Crystal record: Ni2AuPb (Fm-3m)

Ni2AuPb was built from Ni2AuSn (Fm-3m; itself made from Ni2CuSn by substitution) by replacing Sn by Pb.

How was it computed?
PBEsol: plane-wave DFT (GPAW), gave the structure
MACE-MPA-0: machine-learned potential, relaxed for itself
SCAN: meta-GGA DFT (VASP), at the PBEsol geometry
BLYP: plane-wave DFT (VASP), relaxed for itself

Computing times, on virtual CPUs of a shared server
Method | k-points | One run
PBEsol (GPAW) | 10×10×10 | 66 s on 2 CPUs
BLYP (VASP) | 10×10×10 | not given
SCAN (VASP) | 10×10×10 | not given
MACE-MPA-0 | n/a | under 1 s on 1 CPU
One run is the wall time to compute the 4-atom cell from scratch, at fixed geometry with those k-points, plus any analysis of its bands, orbitals and charges, which differs between methods.

The density of states is a broadened average over interpolated bands, and can be 20% or more from the value at the Fermi level itself. The properties listed below are for a state with no moment on Ni. The Fermi velocity is from interpolated bands, which at times puts it 10 to 20% too low.

Where are the atoms?
The crystal is cubic (Fm-3m). Its primitive cell in JSON:
{"lattice_angstrom": [[0.0, 3.1074, 3.1074], [3.1074, 0.0, 3.1074], [3.1074, 3.1074, 0.0]], "species": ["Ni", "Ni", "Pb", "Au"], "fractional": [[0.25, 0.25, 0.25], [0.75, 0.75, 0.75], [0.5, 0.5, 0.5], [0.0, 0.0, 0.0]]}

What does the calculation predict?
Property | PBEsol | MACE-MPA-0 | SCAN | BLYP
Formation energy (eV/atom) | 0.103 | 0.144 | n/a | 0.168
Volume per atom (Å³) | 15.00 | 15.75 | n/a | 17.12
Bulk modulus (GPa) | n/a | 118 | n/a | n/a
Density of states at E_F (states/eV per atom) | 0.61 | n/a | 0.57 | 0.87
Mean Fermi velocity (10⁵ m/s) | 5.8 | n/a | 6.3 | 4.2

It has no band gap in PBEsol, and the states at the Fermi level are mainly Ni d.

What is known of its stability?
At 0 K, MACE-MPA-0 finds a vibration that is very soft or unstable. In PBEsol it is unstable against its elements.